Relaxed structures: Na2CO3

Biaxial strain was applied to Na2CO3 in the (0001) plane. Positive strain is tensile. Indices refer to the conventional cell of the ordered crystal (P63/mmc). The atoms and the rest of the lattice relaxed, so that the only stress is the imposed one.

Na2CO3 (P63/mmc), unstable to distortion according to a learned potential, relaxed in PBE (GPAW):
{"group": "P6_3/mmc", "cell": {"a": 5.273, "c": 6.344}, "sites": [["C", "2d", "1/3", "2/3", 0.75], ["Na", "2a", 0, 0, 0], ["Na", "2c", "1/3", "2/3", 0.25], ["O", "6h", 0.1913, 0.3825, 0.75]]}

Na2CO3 (P63/mmc), +1.5% biaxial strain in the (0001) plane, relaxed in PBE (GPAW):
{"group": "P6_3/mmc", "cell": {"a": 5.352, "c": 6.248}, "sites": [["C", "2d", "1/3", "2/3", 0.75], ["Na", "2a", 0, 0, 0], ["Na", "2c", "1/3", "2/3", 0.25], ["O", "6h", 0.1932, 0.3863, 0.75]]}

Na2CO3 (P63/mmc), +3% biaxial strain in the (0001) plane, relaxed in PBE (GPAW):
{"group": "P6_3/mmc", "cell": {"a": 5.431, "c": 6.159}, "sites": [["C", "2d", "1/3", "2/3", 0.75], ["Na", "2a", 0, 0, 0], ["Na", "2c", "1/3", "2/3", 0.25], ["O", "6h", 0.195, 0.39, 0.75]]}

Na2CO3 (P63/mmc), +4.5% biaxial strain in the (0001) plane, relaxed in PBE (GPAW):
{"group": "P6_3/mmc", "cell": {"a": 5.51, "c": 6.077}, "sites": [["C", "2d", "1/3", "2/3", 0.75], ["Na", "2a", 0, 0, 0], ["Na", "2c", "1/3", "2/3", 0.25], ["O", "6h", 0.1968, 0.3936, 0.75]]}

Na2CO3 (P63/mmc), +4.5% biaxial strain in the (0001) plane, other dimensions held, relaxed in PBE (GPAW):
{"group": "P6_3/mmc", "cell": {"a": 5.51, "c": 6.344}, "sites": [["C", "2d", "1/3", "2/3", 0.75], ["Na", "2a", 0, 0, 0], ["Na", "2c", "1/3", "2/3", 0.25], ["O", "6h", 0.1967, 0.3933, 0.75]]}
